Relaxed structures: CaPdNiP2

In CaPdNiP2, every Ni atom was replaced by Cu, Rh or Au. Each began in the structure of CaPdNiP2, and the atoms and the lattice relaxed within its symmetry.

CaPdNiP2 (I-4m2), relaxed in SG4 (VASP):
{"group": "I-4m2", "cell": {"a": 3.988, "c": 9.476}, "sites": [["Ca", "2a", 0, 0, 0], ["Ni", "2c", 0, 0.5, 0.25], ["P", "4e", 0, 0, 0.383], ["Pd", "2d", 0, 0.5, 0.75]]}

CaPdNiP2 (I-4m2), relaxed in LDA (GPAW):
{"group": "I-4m2", "cell": {"a": 3.963, "c": 9.4}, "sites": [["Ca", "2a", 0, 0, 0], ["Ni", "2c", 0, 0.5, 0.25], ["P", "4e", 0, 0, 0.3825], ["Pd", "2d", 0, 0.5, 0.75]]}

CaPdNiP2 (I-4m2), relaxed in r2SCAN+SOC (our DFT code):
{"group": "I-4m2", "cell": {"a": 4.024, "c": 9.532}, "sites": [["Ca", "2a", 0, 0, 0], ["Ni", "2c", 0, 0.5, 0.25], ["P", "4e", 0, 0, 0.3832], ["Pd", "2d", 0, 0.5, 0.75]]}

CaPdNiP2 (I-4m2), relaxed in HSE06 (our DFT code):
{"group": "I-4m2", "cell": {"a": 4.034, "c": 9.442}, "sites": [["Ca", "2a", 0, 0, 0], ["Ni", "2c", 0, 0.5, 0.25], ["P", "4e", 0, 0, 0.3832], ["Pd", "2d", 0, 0.5, 0.75]]}

CaPdNiP2 (I-4m2), relaxed in WC (SIESTA):
{"group": "I-4m2", "cell": {"a": 4.009, "c": 9.488}, "sites": [["Ca", "2a", 0, 0, 0], ["Ni", "2c", 0, 0.5, 0.25], ["P", "4e", 0, 0, 0.3824], ["Pd", "2d", 0, 0.5, 0.75]]}

CaPdCuP2 (I-4m2), relaxed in PBEsol (our DFT code):
{"group": "I-4m2", "cell": {"a": 4.014, "c": 9.716}, "sites": [["Ca", "2a", 0, 0, 0], ["Cu", "2c", 0, 0.5, 0.25], ["P", "4e", 0, 0, 0.3861], ["Pd", "2d", 0, 0.5, 0.75]]}

CaPdCuP2 (I-4m2), relaxed in SG4 (VASP):
{"group": "I-4m2", "cell": {"a": 4.008, "c": 9.724}, "sites": [["Ca", "2a", 0, 0, 0], ["Cu", "2c", 0, 0.5, 0.25], ["P", "4e", 0, 0, 0.3865], ["Pd", "2d", 0, 0.5, 0.75]]}

CaPdCuP2 (I-4m2), relaxed in LDA (GPAW):
{"group": "I-4m2", "cell": {"a": 3.982, "c": 9.645}, "sites": [["Ca", "2a", 0, 0, 0], ["Cu", "2c", 0, 0.5, 0.25], ["P", "4e", 0, 0, 0.386], ["Pd", "2d", 0, 0.5, 0.75]]}

CaPdCuP2 (I-4m2), relaxed in r2SCAN+SOC (our DFT code):
{"group": "I-4m2", "cell": {"a": 4.048, "c": 9.794}, "sites": [["Ca", "2a", 0, 0, 0], ["Cu", "2c", 0, 0.5, 0.25], ["P", "4e", 0, 0, 0.3869], ["Pd", "2d", 0, 0.5, 0.75]]}

CaPdCuP2 (I-4m2), relaxed in HSE06 (our DFT code):
{"group": "I-4m2", "cell": {"a": 4.052, "c": 9.816}, "sites": [["Ca", "2a", 0, 0, 0], ["Cu", "2c", 0, 0.5, 0.25], ["P", "4e", 0, 0, 0.3882], ["Pd", "2d", 0, 0.5, 0.75]]}

CaPdCuP2 (I-4m2), relaxed in WC (SIESTA):
{"group": "I-4m2", "cell": {"a": 4.034, "c": 9.741}, "sites": [["Ca", "2a", 0, 0, 0], ["Cu", "2c", 0, 0.5, 0.25], ["P", "4e", 0, 0, 0.3861], ["Pd", "2d", 0, 0.5, 0.75]]}

CaPdRhP2 (I-4m2), relaxed in PBEsol (our DFT code):
{"group": "I-4m2", "cell": {"a": 4.029, "c": 9.667}, "sites": [["Ca", "2a", 0, 0, 0], ["P", "4e", 0, 0, 0.3877], ["Pd", "2d", 0, 0.5, 0.75], ["Rh", "2c", 0, 0.5, 0.25]]}

CaPdRhP2 (I-4m2), relaxed in SG4 (VASP):
{"group": "I-4m2", "cell": {"a": 4.021, "c": 9.676}, "sites": [["Ca", "2a", 0, 0, 0], ["P", "4e", 0, 0, 0.388], ["Pd", "2d", 0, 0.5, 0.75], ["Rh", "2c", 0, 0.5, 0.25]]}

CaPdRhP2 (I-4m2), relaxed in LDA (GPAW):
{"group": "I-4m2", "cell": {"a": 4.005, "c": 9.621}, "sites": [["Ca", "2a", 0, 0, 0], ["P", "4e", 0, 0, 0.3879], ["Pd", "2d", 0, 0.5, 0.75], ["Rh", "2c", 0, 0.5, 0.25]]}

CaPdRhP2 (I-4m2), relaxed in r2SCAN+SOC (our DFT code):
{"group": "I-4m2", "cell": {"a": 4.061, "c": 9.718}, "sites": [["Ca", "2a", 0, 0, 0], ["P", "4e", 0, 0, 0.3884], ["Pd", "2d", 0, 0.5, 0.75], ["Rh", "2c", 0, 0.5, 0.25]]}

CaPdRhP2 (I-4m2), relaxed in HSE06 (our DFT code):
{"group": "I-4m2", "cell": {"a": 4.058, "c": 9.642}, "sites": [["Ca", "2a", 0, 0, 0], ["P", "4e", 0, 0, 0.3887], ["Pd", "2d", 0, 0.5, 0.75], ["Rh", "2c", 0, 0.5, 0.25]]}

CaPdRhP2 (I-4m2), relaxed in WC (SIESTA):
{"group": "I-4m2", "cell": {"a": 4.065, "c": 9.647}, "sites": [["Ca", "2a", 0, 0, 0], ["P", "4e", 0, 0, 0.3869], ["Pd", "2d", 0, 0.5, 0.75], ["Rh", "2c", 0, 0.5, 0.25]]}

CaPdAuP2 (I-4m2), relaxed in PBEsol (our DFT code):
{"group": "I-4m2", "cell": {"a": 4.187, "c": 9.87}, "sites": [["Au", "2c", 0, 0.5, 0.25], ["Ca", "2a", 0, 0, 0], ["P", "4e", 0, 0, 0.3894], ["Pd", "2d", 0, 0.5, 0.75]]}

CaPdAuP2 (I-4m2), relaxed in SG4 (VASP):
{"group": "I-4m2", "cell": {"a": 4.174, "c": 9.876}, "sites": [["Au", "2c", 0, 0.5, 0.25], ["Ca", "2a", 0, 0, 0], ["P", "4e", 0, 0, 0.3896], ["Pd", "2d", 0, 0.5, 0.75]]}

CaPdAuP2 (I-4m2), relaxed in LDA (GPAW):
{"group": "I-4m2", "cell": {"a": 4.167, "c": 9.788}, "sites": [["Au", "2c", 0, 0.5, 0.25], ["Ca", "2a", 0, 0, 0], ["P", "4e", 0, 0, 0.3893], ["Pd", "2d", 0, 0.5, 0.75]]}

CaPdAuP2 (I-4m2), relaxed in r2SCAN+SOC (our DFT code):
{"group": "I-4m2", "cell": {"a": 4.219, "c": 9.93}, "sites": [["Au", "2c", 0, 0.5, 0.25], ["Ca", "2a", 0, 0, 0], ["P", "4e", 0, 0, 0.3903], ["Pd", "2d", 0, 0.5, 0.75]]}

CaPdAuP2 (I-4m2), relaxed in HSE06 (our DFT code):
{"group": "I-4m2", "cell": {"a": 4.225, "c": 9.903}, "sites": [["Au", "2c", 0, 0.5, 0.25], ["Ca", "2a", 0, 0, 0], ["P", "4e", 0, 0, 0.3907], ["Pd", "2d", 0, 0.5, 0.75]]}

CaPdAuP2 (I-4m2), relaxed in WC (SIESTA):
{"group": "I-4m2", "cell": {"a": 4.217, "c": 9.865}, "sites": [["Au", "2c", 0, 0.5, 0.25], ["Ca", "2a", 0, 0, 0], ["P", "4e", 0, 0, 0.3891], ["Pd", "2d", 0, 0.5, 0.75]]}

CaPdRhP2 (I-4m2), held on the lattice of CaPdNiP2, relaxed in r2SCAN (our DFT code):
{"group": "I-4m2", "cell": {"a": 4.024, "c": 9.531}, "sites": [["Ca", "2a", 0, 0, 0], ["P", "4e", 0, 0, 0.3884], ["Pd", "2d", 0, 0.5, 0.75], ["Rh", "2c", 0, 0.5, 0.25]]}

CaPdRhP2 (I-4m2), held on the lattice of CaPdNiP2, relaxed in PBEsol (our DFT code):
{"group": "I-4m2", "cell": {"a": 3.994, "c": 9.469}, "sites": [["Ca", "2a", 0, 0, 0], ["P", "4e", 0, 0, 0.3878], ["Pd", "2d", 0, 0.5, 0.75], ["Rh", "2c", 0, 0.5, 0.25]]}

CaPdRhP2 (I-4m2), held on the lattice of CaPdNiP2, relaxed in SG4 (VASP):
{"group": "I-4m2", "cell": {"a": 3.988, "c": 9.476}, "sites": [["Ca", "2a", 0, 0, 0], ["P", "4e", 0, 0, 0.388], ["Pd", "2d", 0, 0.5, 0.75], ["Rh", "2c", 0, 0.5, 0.25]]}

CaPdRhP2 (I-4m2), held on the lattice of CaPdNiP2, relaxed in LDA (GPAW):
{"group": "I-4m2", "cell": {"a": 3.963, "c": 9.4}, "sites": [["Ca", "2a", 0, 0, 0], ["P", "4e", 0, 0, 0.388], ["Pd", "2d", 0, 0.5, 0.75], ["Rh", "2c", 0, 0.5, 0.25]]}

CaPdRhP2 (I-4m2), held on the lattice of CaPdNiP2, relaxed in r2SCAN+SOC (our DFT code):
{"group": "I-4m2", "cell": {"a": 4.024, "c": 9.532}, "sites": [["Ca", "2a", 0, 0, 0], ["P", "4e", 0, 0, 0.3884], ["Pd", "2d", 0, 0.5, 0.75], ["Rh", "2c", 0, 0.5, 0.25]]}

CaPdRhP2 (I-4m2), held on the lattice of CaPdNiP2, relaxed in HSE06 (our DFT code):
{"group": "I-4m2", "cell": {"a": 4.034, "c": 9.443}, "sites": [["Ca", "2a", 0, 0, 0], ["P", "4e", 0, 0, 0.3882], ["Pd", "2d", 0, 0.5, 0.75], ["Rh", "2c", 0, 0.5, 0.25]]}

CaPdRhP2 (I-4m2), held on the lattice of CaPdNiP2, relaxed in WC (SIESTA):
{"group": "I-4m2", "cell": {"a": 4.008, "c": 9.489}, "sites": [["Ca", "2a", 0, 0, 0], ["P", "4e", 0, 0, 0.3878], ["Pd", "2d", 0, 0.5, 0.75], ["Rh", "2c", 0, 0.5, 0.25]]}
